Relaxed structures: InGa3Se4

Sheets with different numbers of (100) layers were taken from layered InGa3Se4, stacked as in the bulk. Indices refer to the conventional cell of the ordered crystal (Cm). On the hexagonal axes of the simpler crystal in which Ga and In aren't told apart, (100) is of the type {0001}. Each sheet stands free in vacuum, and its atoms and in-plane lattice relaxed.

InGa3Se4 (Cm), relaxed in HSE06+D3 (VASP):
{"group": "Cm", "cell": {"a": 33.849, "b": 3.817, "c": 6.626, "beta": 101.08}, "sites": [["Ga", "2a", 0.0837, 0, 0.4181], ["Ga", "2a", 0.0885, 0.5, 0.9289], ["Ga", "2a", 0.1631, 0.5, 0.0032], ["Ga", "2a", 0.3332, 0.5, 0.5004], ["Ga", "2a", 0.3385, 0, 0.9998], ["Ga", "2a", 0.4131, 0, 0.0711], ["In", "2a", 0.1618, 0, 0.4911], ["In", "2a", 0.4113, 0.5, 0.5809], ["Se", "2a", 0.0507, 0.5, 0.2167], ["Se", "2a", 0.0537, 0, 0.7296], ["Se", "2a", 0.1975, 0, 0.8779], ["Se", "2a", 0.2018, 0.5, 0.3541], ["Se", "2a", 0.3004, 0, 0.6383], ["Se", "2a", 0.3036, 0.5, 0.1297], ["Se", "2a", 0.4473, 0.5, 0.2649], ["Se", "2a", 0.4516, 0, 0.7955]]}

InGa3Se4 (Cm), relaxed in rVV10 (our DFT code):
{"group": "Cm", "cell": {"a": 33.289, "b": 3.907, "c": 6.78, "beta": 101.55}, "sites": [["Ga", "2a", 0.0823, 0, 0.4167], ["Ga", "2a", 0.0873, 0.5, 0.9258], ["Ga", "2a", 0.1643, 0.5, 0.0033], ["Ga", "2a", 0.3317, 0.5, 0.4989], ["Ga", "2a", 0.3375, 0, 0.0002], ["Ga", "2a", 0.4145, 0, 0.0735], ["In", "2a", 0.163, 0, 0.4933], ["In", "2a", 0.4124, 0.5, 0.5815], ["Se", "2a", 0.0482, 0.5, 0.2136], ["Se", "2a", 0.0508, 0, 0.7256], ["Se", "2a", 0.2004, 0, 0.8814], ["Se", "2a", 0.2044, 0.5, 0.356], ["Se", "2a", 0.2978, 0, 0.6367], ["Se", "2a", 0.3008, 0.5, 0.1269], ["Se", "2a", 0.4503, 0.5, 0.2681], ["Se", "2a", 0.4542, 0, 0.7983]]}

InGa3Se4 (Cm), relaxed in r2SCAN+D3(BJ) (our DFT code):
{"group": "Cm", "cell": {"a": 33.354, "b": 3.815, "c": 6.622, "beta": 101.25}, "sites": [["Ga", "2a", 0.0831, 0, 0.4169], ["Ga", "2a", 0.0883, 0.5, 0.9278], ["Ga", "2a", 0.1636, 0.5, 0.0036], ["Ga", "2a", 0.3325, 0.5, 0.5002], ["Ga", "2a", 0.3384, 0, 0.0002], ["Ga", "2a", 0.4136, 0, 0.0718], ["In", "2a", 0.162, 0, 0.4911], ["In", "2a", 0.4114, 0.5, 0.5814], ["Se", "2a", 0.0497, 0.5, 0.2149], ["Se", "2a", 0.0528, 0, 0.728], ["Se", "2a", 0.1986, 0, 0.8792], ["Se", "2a", 0.203, 0.5, 0.3549], ["Se", "2a", 0.2993, 0, 0.6383], ["Se", "2a", 0.3027, 0.5, 0.1288], ["Se", "2a", 0.4484, 0.5, 0.2663], ["Se", "2a", 0.4527, 0, 0.7967]]}

A sheet of InGa3Se4 (Cm), 1 layer, relaxed in HSE06+D3 (VASP):
8
Lattice="6.6296 0 0 0 3.8206 0 0 0 18.0965" pbc="T T F"
Se 5.53 1.91 6.527
Se 2.147 0 6.638
Ga 4.412 0 7.631
Ga 1.051 1.91 7.795
In 4.435 0 10.227
Ga 1.039 1.91 10.276
Se 2.1 0 11.413
Se 5.596 1.91 11.566

A sheet of InGa3Se4 (Cm), 1 layer, relaxed in rVV10 (our DFT code):
8
Lattice="6.7593 0 0 0 3.8967 0 0 0 18.0965" pbc="T T F"
Se 5.641 1.948 6.483
Se 2.187 0 6.593
Ga 4.495 0 7.608
Ga 1.075 1.948 7.785
In 4.519 0 10.239
Ga 1.061 1.948 10.294
Se 2.14 0 11.46
Se 5.706 1.948 11.61

A sheet of InGa3Se4 (Cm), 2 layers, relaxed in HSE06+D3 (VASP):
16
Lattice="6.6277 0 0 0 3.8184 0 0 0 26.2456" pbc="T T F"
Se 5.53 1.909 6.421
Se 2.148 0 6.527
Ga 4.41 0 7.524
Ga 1.054 1.909 7.685
In 4.429 0 10.12
Ga 1.042 1.909 10.165
Se 2.097 0 11.306
Se 5.596 1.909 11.45
Se 4.354 0 14.791
Se 1.114 1.909 14.897
Ga 5.478 1.909 15.887
Ga 2.205 0 16.056
Ga 2.218 0 18.536
In 5.454 1.909 18.483
Se 1.158 1.909 19.674
Se 4.293 0 19.822

A sheet of InGa3Se4 (Cm), 2 layers, relaxed in rVV10 (our DFT code):
16
Lattice="6.7693 0 0 0 3.9012 0 0 0 26.2456" pbc="T T F"
Se 5.651 1.951 6.483
Se 2.193 0 6.584
Ga 4.501 0 7.603
Ga 1.082 1.951 7.776
In 4.519 0 10.235
Ga 1.07 1.951 10.285
Se 2.142 0 11.461
Se 5.719 1.951 11.593
Se 4.441 0 14.644
Se 1.141 1.951 14.748
Ga 5.597 1.951 15.76
Ga 2.247 0 15.945
In 5.573 1.951 18.393
Ga 2.262 0 18.454
Se 1.182 1.951 19.618
Se 4.383 0 19.761
